Relaxed structures: HfNbW2C3

In HfNbW2C3, one Nb atom in 4 was replaced by Ti, Zr or Mo. All runs used one cell of 28 atoms, in which the atoms and the lattice relaxed.

Ti substituting for Nb in HfNbW2C3 (R3m), 1 in 4, relaxed in PBE:
{"group": "R3m", "cell": {"a": 6.278, "c": 30.263}, "sites": [["C", "3a", 0, 0, 0.2431], ["C", "3a", 0, 0, 0.755], ["C", "3a", 0, 0, 0.9943], ["C", "9b", 0.0005, 0.5003, 0.9951], ["C", "9b", 0.0019, 0.5009, 0.7552], ["C", "9b", 0.167, 0.3341, 0.5788], ["Hf", "3a", 0, 0, 0.3775], ["Hf", "9b", 0.1669, 0.3339, 0.7109], ["Nb", "9b", 0.0015, 0.5007, 0.1291], ["Ti", "3a", 0, 0, 0.1277], ["W", "3a", 0, 0, 0.6206], ["W", "3a", 0, 0, 0.8785], ["W", "9b", 0.1689, 0.3378, 0.2115], ["W", "9b", 0.1691, 0.3383, 0.9539]]}

Ti substituting for Nb in HfNbW2C3 (R3m), 1 in 4, relaxed in r2SCAN:
{"group": "R3m", "cell": {"a": 6.263, "c": 30.144}, "sites": [["C", "3a", 0, 0, 0.242], ["C", "3a", 0, 0, 0.7548], ["C", "3a", 0, 0, 0.9942], ["C", "9b", 0.0009, 0.5004, 0.9951], ["C", "9b", 0.0023, 0.5011, 0.7549], ["C", "9b", 0.1673, 0.3346, 0.5791], ["Hf", "3a", 0, 0, 0.3776], ["Hf", "9b", 0.1669, 0.3339, 0.7109], ["Nb", "9b", 0.0015, 0.5008, 0.1293], ["Ti", "3a", 0, 0, 0.1277], ["W", "3a", 0, 0, 0.6204], ["W", "3a", 0, 0, 0.879], ["W", "9b", 0.1699, 0.3397, 0.2116], ["W", "9b", 0.1704, 0.3407, 0.9539]]}

Zr substituting for Nb in HfNbW2C3 (R3m), 1 in 4, relaxed in PBE:
{"group": "R3m", "cell": {"a": 6.307, "c": 30.408}, "sites": [["C", "3a", 0, 0, 0.2432], ["C", "3a", 0, 0, 0.7547], ["C", "3a", 0, 0, 0.9942], ["C", "9b", 0.1667, 0.3335, 0.3282], ["C", "9b", 0.1687, 0.3374, 0.0872], ["C", "9b", 0.1688, 0.3376, 0.5793], ["Hf", "3a", 0, 0, 0.3765], ["Hf", "9b", 0.1667, 0.3334, 0.7105], ["Nb", "9b", 0.0021, 0.5011, 0.1285], ["W", "3a", 0, 0, 0.6209], ["W", "3a", 0, 0, 0.8781], ["W", "9b", 0.1686, 0.3371, 0.9539], ["W", "9b", 0.1706, 0.3412, 0.2129], ["Zr", "3a", 0, 0, 0.1309]]}

Zr substituting for Nb in HfNbW2C3 (R3m), 1 in 4, relaxed in r2SCAN:
{"group": "R3m", "cell": {"a": 6.292, "c": 30.29}, "sites": [["C", "3a", 0, 0, 0.0059], ["C", "3a", 0, 0, 0.2456], ["C", "3a", 0, 0, 0.7578], ["C", "9b", 0.0038, 0.5019, 0.2465], ["C", "9b", 0.0051, 0.5026, 0.7538], ["C", "9b", 0.1667, 0.3334, 0.3384], ["Hf", "3a", 0, 0, 0.6234], ["Hf", "9b", 0.0002, 0.5001, 0.6228], ["Nb", "9b", 0.1677, 0.3353, 0.2046], ["W", "3a", 0, 0, 0.1216], ["W", "3a", 0, 0, 0.3793], ["W", "9b", 0.0059, 0.5029, 0.3794], ["W", "9b", 0.0096, 0.5048, 0.1202], ["Zr", "3a", 0, 0, 0.8689]]}

Mo substituting for Nb in HfNbW2C3 (R3m), 1 in 4, relaxed in PBE:
{"group": "R3m", "cell": {"a": 6.269, "c": 30.189}, "sites": [["C", "3a", 0, 0, 0.0045], ["C", "3a", 0, 0, 0.2451], ["C", "3a", 0, 0, 0.755], ["C", "9b", 0.1668, 0.3336, 0.3383], ["C", "9b", 0.1674, 0.3347, 0.5778], ["C", "9b", 0.1684, 0.3368, 0.089], ["Hf", "3a", 0, 0, 0.6224], ["Hf", "9b", 0.0003, 0.5001, 0.6226], ["Mo", "3a", 0, 0, 0.8715], ["Nb", "9b", 0.0008, 0.5004, 0.8705], ["W", "3a", 0, 0, 0.1212], ["W", "3a", 0, 0, 0.3793], ["W", "9b", 0.168, 0.3361, 0.7125], ["W", "9b", 0.1685, 0.3371, 0.4562]]}

Mo substituting for Nb in HfNbW2C3 (R3m), 1 in 4, relaxed in r2SCAN:
{"group": "R3m", "cell": {"a": 6.253, "c": 30.08}, "sites": [["C", "3a", 0, 0, 0.2453], ["C", "3a", 0, 0, 0.7546], ["C", "3a", 0, 0, 0.9957], ["C", "9b", 0.0012, 0.5006, 0.7552], ["C", "9b", 0.0042, 0.5021, 0.2442], ["C", "9b", 0.1667, 0.3333, 0.3282], ["Hf", "3a", 0, 0, 0.3774], ["Hf", "9b", 0.1668, 0.3337, 0.7108], ["Mo", "3a", 0, 0, 0.1287], ["Nb", "9b", 0.1669, 0.3337, 0.463], ["W", "3a", 0, 0, 0.6207], ["W", "3a", 0, 0, 0.879], ["W", "9b", 0.0047, 0.5023, 0.6206], ["W", "9b", 0.0048, 0.5024, 0.8775]]}
